Relaxed structures: Hf2ZrSnSe8

In Hf2ZrSnSe8, one Se atom in 24 (site 2 of 8) was replaced by S or Sb. All runs used one cell of 36 atoms, in which the atoms and the lattice relaxed.

Hf2ZrSnSe8 (P3m1), relaxed in vdW-DF2 (VASP):
{"group": "P3m1", "cell": {"a": 3.926, "c": 25.812}, "sites": [["Hf", "1a", 0, 0, 0.25], ["Hf", "1a", 0, 0, 0.4985], ["Se", "1b", "1/3", "2/3", 0.1896], ["Se", "1b", "1/3", "2/3", 0.4381], ["Se", "1b", "1/3", "2/3", 0.6858], ["Se", "1b", "1/3", "2/3", 0.9398], ["Se", "1c", "2/3", "1/3", 0.0628], ["Se", "1c", "2/3", "1/3", 0.3105], ["Se", "1c", "2/3", "1/3", 0.559], ["Se", "1c", "2/3", "1/3", 0.8145], ["Sn", "1a", 0, 0, 0.7501], ["Zr", "1a", 0, 0, 0.0013]]}

S substituting for Se (site 2 of 8) in Hf2ZrSnSe8 (P3m1), 1 in 24, relaxed in r2SCAN+D3(BJ) (our DFT code):
{"group": "P31m", "cell": {"a": 6.534, "c": 24.798}, "sites": [["Hf", "3c", 0, 0.3333, 0.7506], ["Hf", "3c", 0, 0.3333, 0.5009], ["S", "1a", 0, 0, 0.0563], ["Se", "1a", 0, 0, 0.3132], ["Se", "1a", 0, 0, 0.5633], ["Se", "1a", 0, 0, 0.8131], ["Se", "2b", "1/3", "2/3", 0.0636], ["Se", "2b", "1/3", "2/3", 0.3131], ["Se", "2b", "1/3", "2/3", 0.5633], ["Se", "2b", "1/3", "2/3", 0.813], ["Se", "3c", 0, 0.664, 0.9367], ["Se", "3c", 0, 0.6667, 0.4384], ["Se", "3c", 0, 0.6667, 0.6882], ["Se", "3c", 0, 0.6675, 0.1849], ["Sn", "3c", 0, 0.3332, 0.249], ["Zr", "3c", 0, 0.3298, 0.0005]]}

S substituting for Se (site 2 of 8) in Hf2ZrSnSe8 (P3m1), 1 in 24, relaxed in rVV10 (our DFT code):
{"group": "P31m", "cell": {"a": 6.626, "c": 24.734}, "sites": [["Hf", "3c", 0, 0.3333, 0.7505], ["Hf", "3c", 0, 0.3333, 0.5009], ["S", "1a", 0, 0, 0.0568], ["Se", "1a", 0, 0, 0.3157], ["Se", "1a", 0, 0, 0.5646], ["Se", "1a", 0, 0, 0.8142], ["Se", "2b", "1/3", "2/3", 0.0647], ["Se", "2b", "1/3", "2/3", 0.3155], ["Se", "2b", "1/3", "2/3", 0.5646], ["Se", "2b", "1/3", "2/3", 0.8141], ["Se", "3c", 0, 0.6637, 0.9356], ["Se", "3c", 0, 0.6666, 0.4372], ["Se", "3c", 0, 0.6667, 0.6868], ["Se", "3c", 0, 0.6678, 0.1829], ["Sn", "3c", 0, 0.3331, 0.2492], ["Zr", "3c", 0, 0.3294, 0.0005]]}

S substituting for Se (site 2 of 8) in Hf2ZrSnSe8 (P3m1), 1 in 24, relaxed in vdW-DF2 (VASP):
{"group": "P31m", "cell": {"a": 6.789, "c": 25.774}, "sites": [["Hf", "3c", 0, 0.3333, 0.7505], ["Hf", "3c", 0, 0.3333, 0.5015], ["S", "1a", 0, 0, 0.0535], ["Se", "1a", 0, 0, 0.3138], ["Se", "1a", 0, 0, 0.5621], ["Se", "1a", 0, 0, 0.8112], ["Se", "2b", "1/3", "2/3", 0.0614], ["Se", "2b", "1/3", "2/3", 0.3135], ["Se", "2b", "1/3", "2/3", 0.5621], ["Se", "2b", "1/3", "2/3", 0.8111], ["Se", "3c", 0, 0.6634, 0.938], ["Se", "3c", 0, 0.6667, 0.4408], ["Se", "3c", 0, 0.6667, 0.6898], ["Se", "3c", 0, 0.6677, 0.1846], ["Sn", "3c", 0, 0.3331, 0.2491], ["Zr", "3c", 0, 0.3291, 0.0001]]}

S substituting for Se (site 2 of 8) in Hf2ZrSnSe8 (P3m1), 1 in 24, relaxed in r2SCAN+rVV10 (our DFT code):
{"group": "P31m", "cell": {"a": 6.536, "c": 24.825}, "sites": [["Hf", "3c", 0, 0.3333, 0.7504], ["Hf", "3c", 0, 0.3333, 0.5011], ["S", "1a", 0, 0, 0.0562], ["Se", "1a", 0, 0, 0.3135], ["Se", "1a", 0, 0, 0.5635], ["Se", "1a", 0, 0, 0.8129], ["Se", "2b", "1/3", "2/3", 0.0634], ["Se", "2b", "1/3", "2/3", 0.3134], ["Se", "2b", "1/3", "2/3", 0.5635], ["Se", "2b", "1/3", "2/3", 0.8128], ["Se", "3c", 0, 0.664, 0.9365], ["Se", "3c", 0, 0.6667, 0.4386], ["Se", "3c", 0, 0.6667, 0.688], ["Se", "3c", 0, 0.6675, 0.1851], ["Sn", "3c", 0, 0.3332, 0.2493], ["Zr", "3c", 0, 0.3298, 0.0003]]}

Sb substituting for Se (site 2 of 8) in Hf2ZrSnSe8 (P3m1), 1 in 24, relaxed in r2SCAN+D3(BJ) (our DFT code):
{"group": "P31m", "cell": {"a": 6.562, "c": 24.54}, "sites": [["Hf", "3c", 0, 0.3333, 0.5], ["Hf", "3c", 0, 0.3334, 0.7516], ["Sb", "1a", 0, 0, 0.0777], ["Se", "1a", 0, 0, 0.3103], ["Se", "1a", 0, 0, 0.5628], ["Se", "1a", 0, 0, 0.8143], ["Se", "2b", "1/3", "2/3", 0.0652], ["Se", "2b", "1/3", "2/3", 0.3108], ["Se", "2b", "1/3", "2/3", 0.5628], ["Se", "2b", "1/3", "2/3", 0.8144], ["Se", "3c", 0, 0.6654, 0.1809], ["Se", "3c", 0, 0.6665, 0.4372], ["Se", "3c", 0, 0.6667, 0.6888], ["Se", "3c", 0, 0.6723, 0.9377], ["Sn", "3c", 0, 0.3331, 0.2461], ["Zr", "3c", 0, 0.3386, 0.0006]]}

Sb substituting for Se (site 2 of 8) in Hf2ZrSnSe8 (P3m1), 1 in 24, relaxed in rVV10 (our DFT code):
{"group": "P31m", "cell": {"a": 6.658, "c": 24.546}, "sites": [["Hf", "3c", 0, 0.3334, 0.5003], ["Hf", "3c", 0, 0.3334, 0.7509], ["Sb", "1a", 0, 0, 0.0785], ["Se", "1a", 0, 0, 0.3132], ["Se", "1a", 0, 0, 0.5641], ["Se", "1a", 0, 0, 0.8147], ["Se", "2b", "1/3", "2/3", 0.0654], ["Se", "2b", "1/3", "2/3", 0.3141], ["Se", "2b", "1/3", "2/3", 0.5642], ["Se", "2b", "1/3", "2/3", 0.8148], ["Se", "3c", 0, 0.6651, 0.1796], ["Se", "3c", 0, 0.6664, 0.4365], ["Se", "3c", 0, 0.6667, 0.6872], ["Se", "3c", 0, 0.6729, 0.9362], ["Sn", "3c", 0, 0.3333, 0.2472], ["Zr", "3c", 0, 0.3398, 0.9996]]}

Sb substituting for Se (site 2 of 8) in Hf2ZrSnSe8 (P3m1), 1 in 24, relaxed in vdW-DF2 (VASP):
{"group": "P31m", "cell": {"a": 6.829, "c": 25.536}, "sites": [["Hf", "3c", 0, 0.3334, 0.5007], ["Hf", "3c", 0, 0.3334, 0.7509], ["Sb", "1a", 0, 0, 0.0751], ["Se", "1a", 0, 0, 0.3113], ["Se", "1a", 0, 0, 0.5616], ["Se", "1a", 0, 0, 0.8116], ["Se", "2b", "1/3", "2/3", 0.0623], ["Se", "2b", "1/3", "2/3", 0.3121], ["Se", "2b", "1/3", "2/3", 0.5616], ["Se", "2b", "1/3", "2/3", 0.8118], ["Se", "3c", 0, 0.6653, 0.1812], ["Se", "3c", 0, 0.6666, 0.4399], ["Se", "3c", 0, 0.6666, 0.6901], ["Se", "3c", 0, 0.6738, 0.9389], ["Sn", "3c", 0, 0.3335, 0.247], ["Zr", "3c", 0, 0.34, 0.9996]]}

Sb substituting for Se (site 2 of 8) in Hf2ZrSnSe8 (P3m1), 1 in 24, relaxed in r2SCAN+rVV10 (our DFT code):
{"group": "P31m", "cell": {"a": 6.564, "c": 24.552}, "sites": [["Hf", "3c", 0, 0.3333, 0.5001], ["Hf", "3c", 0, 0.3334, 0.7514], ["Sb", "1a", 0, 0, 0.0777], ["Se", "1a", 0, 0, 0.3106], ["Se", "1a", 0, 0, 0.5629], ["Se", "1a", 0, 0, 0.8141], ["Se", "2b", "1/3", "2/3", 0.0651], ["Se", "2b", "1/3", "2/3", 0.3111], ["Se", "2b", "1/3", "2/3", 0.5629], ["Se", "2b", "1/3", "2/3", 0.8142], ["Se", "3c", 0, 0.6653, 0.1811], ["Se", "3c", 0, 0.6665, 0.4373], ["Se", "3c", 0, 0.6667, 0.6886], ["Se", "3c", 0, 0.6722, 0.9375], ["Sn", "3c", 0, 0.3331, 0.2463], ["Zr", "3c", 0, 0.3386, 0.0005]]}
